Relaxed structures: Hg2ZnTe3

In Hg2ZnTe3, every Zn atom was replaced by Be, Mg or Cd. Each began in the structure of Hg2ZnTe3, and the atoms and the lattice relaxed within its symmetry.

Hg2ZnTe3 (P3m1), relaxed in PBEsol (VASP):
{"group": "P3m1", "cell": {"a": 4.502, "c": 11.053}, "sites": [["Hg", "1b", "1/3", "2/3", 0.3243], ["Hg", "1c", "2/3", "1/3", 0.6712], ["Te", "1a", 0, 0, 0.7641], ["Te", "1b", "1/3", "2/3", 0.0701], ["Te", "1c", "2/3", "1/3", 0.4183], ["Zn", "1a", 0, 0, 0.0021]]}

Hg2CdTe3 (P3m1), held on the lattice of Hg2ZnTe3, relaxed in PBEsol (VASP):
{"group": "P3m1", "cell": {"a": 4.502, "c": 11.053}, "sites": [["Cd", "1a", 0, 0, 0.0002], ["Hg", "1b", "1/3", "2/3", 0.3328], ["Hg", "1c", "2/3", "1/3", 0.6666], ["Te", "1a", 0, 0, 0.7509], ["Te", "1b", "1/3", "2/3", 0.0824], ["Te", "1c", "2/3", "1/3", 0.417]]}
